Relaxed structures from a DFT study of W on Ga's site in Ga2O3 (C2/m)

They can include metastable forms and reference structures, such as a clean host or a free molecule. Learned potentials proposed many of the starting structures, and made any amorphous part.

A periodic cell (Ga31O48W, net moment 3 μB), relaxed in DD-RSH-CAM:
80
Lattice="7.5168 1.5199 -5.6385 -6.1282 7.5993 -0.0024 4.7396 7.5993 5.6432" pbc="T T T"
O 3.42 6.064 -5.273
Ga 5.318 3.021 -4.604
Ga 5.331 6.025 -4.599
O 7.226 3.041 -4.274
O 1.09 7.584 -4.273
Ga 8.219 4.551 -3.977
Ga 2.081 6.072 -3.981
Ga 2.046 9.111 -3.982
O 5.01 1.508 -3.445
O 5.007 4.525 -3.435
O 4.999 7.483 -3.404
O 2.495 3.053 -2.21
O 2.487 6.081 -2.197
O 8.666 7.582 -2.171
O 2.502 9.107 -2.209
O 2.513 12.15 -2.198
Ga 5.447 4.552 -1.661
Ga -0.695 6.067 -1.675
Ga -0.691 9.128 -1.672
Ga 5.448 7.579 -1.642
Ga 5.446 10.654 -1.647
O 0.278 4.554 -1.37
O 6.41 9.117 -1.381
O 0.296 10.634 -1.37
O 6.426 6.063 -1.342
O 0.258 7.597 -1.342
O 6.417 12.172 -1.348
Ga 2.163 1.543 -1.065
Ga 2.188 4.564 -1.04
Ga 8.33 6.065 -1.029
Ga 2.188 7.597 -1.037
Ga 8.323 9.116 -1.039
Ga 2.204 10.633 -1.045
O 4.094 4.571 -0.375
O -2.065 5.991 -0.405
O 4.09 7.599 -0.368
O 10.214 9.115 -0.364
O -2.063 9.206 -0.408
O 4.093 10.637 -0.368
O 4.087 13.669 -0.367
O -4.174 7.596 0.316
O 2.034 3.051 0.36
O 2.058 6.073 0.362
O 8.173 7.6 0.375
O 2.06 9.129 0.358
O 8.167 10.629 0.374
O 2.05 12.156 0.369
Ga 3.944 6.098 1.031
W -2.188 7.598 0.997
Ga 3.942 9.123 1.033
Ga -2.186 10.692 1.029
Ga 3.933 12.155 1.038
Ga 3.928 15.187 1.035
O -0.265 4.556 1.374
O 5.85 6.088 1.371
O -0.166 7.599 1.441
O 5.847 9.118 1.363
O -0.266 10.641 1.359
O 5.837 12.156 1.369
Ga 0.748 6.052 1.686
Ga 6.831 7.603 1.665
Ga 0.749 9.146 1.683
Ga 6.817 10.641 1.656
Ga 0.698 12.165 1.652
O 3.619 4.591 2.195
O 3.608 7.609 2.194
O -2.519 9.233 2.23
O 3.609 10.639 2.196
O 3.609 13.673 2.196
O 1.111 12.152 3.432
O 1.126 15.203 3.443
O 1.145 9.133 3.466
Ga 4.032 7.601 3.973
Ga 4.031 10.642 3.976
Ga -2.091 12.157 3.973
O 5.004 9.123 4.258
O -1.123 13.679 4.26
Ga 0.802 10.644 4.612
Ga 0.775 13.661 4.575
O 2.696 10.63 5.279
